Relaxed structures: CsHSO4

In CsHSO4, one Cs atom in 4 was replaced by Rb or Ba. All runs used one cell of 28 atoms, in which the atoms and the lattice relaxed.

CsHSO4 (P21/c), relaxed in r2SCAN (VASP):
{"group": "P2_1/c", "cell": {"a": 8.166, "b": 5.783, "c": 11.038, "beta": 119.25}, "sites": [["Cs", "4e", 0.285, 0.2426, 0.6531], ["H", "4e", 0.0317, 0.5086, 0.2811], ["O", "4e", 0.114, 0.54, 0.8702], ["O", "4e", 0.1289, 0.539, 0.3823], ["O", "4e", 0.3036, 0.7462, 0.7927], ["O", "4e", 0.3937, 0.7379, 0.0394], ["S", "4e", 0.2456, 0.7343, 0.8974]]}

CsHSO4 (P21/c), relaxed in PBE+D3(BJ) (SIESTA):
{"group": "P2_1/c", "cell": {"a": 8.023, "b": 5.877, "c": 10.795, "beta": 118.32}, "sites": [["Cs", "4e", 0.2828, 0.2428, 0.6464], ["H", "4e", 0.0236, 0.509, 0.2723], ["O", "4e", 0.1148, 0.5366, 0.871], ["O", "4e", 0.1269, 0.5383, 0.3793], ["O", "4e", 0.2918, 0.7449, 0.7705], ["O", "4e", 0.4087, 0.741, 0.0323], ["S", "4e", 0.2466, 0.7362, 0.8893]]}

Rb substituting for Cs in CsHSO4 (P21/c), 1 in 4, relaxed in r2SCAN (VASP):
28
Lattice="0.0217 -5.7435 -0.0143 -8.0927 0.0306 0.0148 -2.7502 -0.013 -9.5157" pbc="T T T"
O -7.731 -4.224 -9.205
S -5.309 -1.526 -8.529
O -4.422 -0.229 -8.351
O -4.412 -2.66 -8.217
Cs -9.4 -1.472 -8.081
O -6.387 -1.432 -7.567
H -4.207 -0.059 -7.369
O -10.002 -4.319 -6.751
H -4.012 -2.897 -6.727
Cs -6.919 -4.338 -6.237
O -3.843 -5.518 -5.906
O -3.734 -3.081 -5.766
S -2.879 -4.415 -5.69
O -8.431 -1.345 -5.166
O -2.347 -4.421 -4.356
S -7.979 -1.338 -3.801
O -7.148 -2.67 -3.658
O -7.013 -0.247 -3.542
Rb -3.862 -1.345 -3.28
O -0.929 -1.402 -2.807
H -6.836 -2.813 -2.695
H -6.618 -5.681 -2.129
O -4.471 -4.265 -2.088
Cs -1.439 -4.254 -1.43
O -6.392 -3.049 -1.267
O -6.362 -5.484 -1.157
S -5.471 -4.187 -1.04
O -2.942 -1.491 -0.4

Rb substituting for Cs in CsHSO4 (P21/c), 1 in 4, relaxed in PBE (VASP):
28
Lattice="-0.0016 -5.948 -0.0034 -8.3336 -0.0022 0.0686 -2.7692 -0.0064 -9.6765" pbc="T T T"
O -8.096 -4.397 -9.23
S -5.353 -1.572 -8.697
O -4.474 -0.239 -8.524
O -4.436 -2.699 -8.345
Cs -9.592 -1.568 -8.174
O -6.472 -1.475 -7.762
H -4.277 -0.048 -7.533
O -1.949 -4.468 -6.75
H -4.098 -2.996 -6.839
Cs -7.103 -4.532 -6.275
O -3.965 -5.664 -6.042
O -3.871 -3.199 -5.858
S -3.01 -4.551 -5.747
O -8.512 -1.408 -5.243
O -2.583 -4.575 -4.358
S -8.122 -1.418 -3.842
O -7.296 -2.778 -3.686
O -7.149 -0.325 -3.534
Rb -3.923 -1.351 -3.364
O -0.888 -1.455 -2.945
H -7.027 -2.949 -2.703
H -6.833 -5.926 -2.077
O -4.655 -4.492 -1.936
Cs -1.513 -4.385 -1.444
O -6.651 -3.249 -1.249
O -6.626 -5.711 -1.088
S -5.731 -4.391 -0.95
O -2.926 -1.57 -0.434

Rb substituting for Cs in CsHSO4 (P21/c), 1 in 4, relaxed in PBE+D3(BJ) (SIESTA):
28
Lattice="0.0325 -5.8156 -0.0225 -7.9521 0.047 -0.0586 -2.7887 -0.022 -9.4542" pbc="T T T"
O -7.556 -4.307 -9.267
S -5.316 -1.537 -8.419
O -4.397 -0.222 -8.267
O -4.38 -2.719 -8.181
Cs -9.277 -1.468 -8.16
O -6.35 -1.468 -7.352
H -4.164 -0.065 -7.239
O -9.844 -4.362 -6.952
H -3.998 -2.942 -6.779
Cs -6.853 -4.393 -6.195
O -3.805 -5.613 -5.874
O -3.706 -3.112 -5.774
S -2.814 -4.459 -5.724
O -8.47 -1.364 -5.155
O -2.193 -4.451 -4.391
S -7.928 -1.359 -3.786
O -7.093 -2.726 -3.666
O -6.896 -0.246 -3.598
Rb -3.851 -1.382 -3.359
H -6.733 -2.84 -2.665
O -0.977 -1.392 -2.623
H -6.549 -5.741 -2.278
O -4.388 -4.326 -2.307
Cs -1.459 -4.298 -1.373
O -6.302 -5.528 -1.254
O -6.263 -3.029 -1.331
S -5.345 -4.241 -1.168
O -3.009 -1.478 -0.357
